Relaxed structures: KLaTi2O6

In KLaTi2O6, every Ti atom was replaced by Zr, Sn or Hf. Each began in the structure of KLaTi2O6, and the atoms and the lattice relaxed within its symmetry.

KLaZr2O6 (Amm2), held on the lattice of KLaTi2O6, relaxed in PBEsol (VASP):
{"group": "Amm2", "cell": {"a": 7.804, "b": 5.497, "c": 5.498}, "sites": [["K", "2a", 0, 0, 0.0212], ["La", "2b", 0.5, 0, 0.9894], ["O", "2a", 0, 0, 0.5708], ["O", "2b", 0.5, 0, 0.5264], ["O", "8f", 0.2851, 0.2376, 0.2381], ["Zr", "4c", 0.243, 0, 0.4987]]}
